Relaxed structures: LaCuO3

The crystal structure of LaCuO3 was changed from R-3c to Pm-3m or P4/mmm. The composition was held, and the atoms and the lattice relaxed within each structure's symmetry.

LaCuO3 (R-3c), relaxed in PBEsol (GPAW):
{"group": "R-3c", "cell": {"a": 5.499, "c": 13.05}, "sites": [["Cu", "6b", 0, 0, 0], ["La", "6a", 0, 0, 0.25], ["O", "18e", 0, 0.4441, 0.75]]}

LaCuO3 (Pm-3m), started as Pm-3m, unstable to distortion according to a learned potential, relaxed in PBEsol (GPAW):
{"group": "Pm-3m", "cell": {"a": 3.831}, "sites": [["Cu", "1a", 0, 0, 0], ["La", "1b", 0.5, 0.5, 0.5], ["O", "3d", 0, 0, 0.5]]}
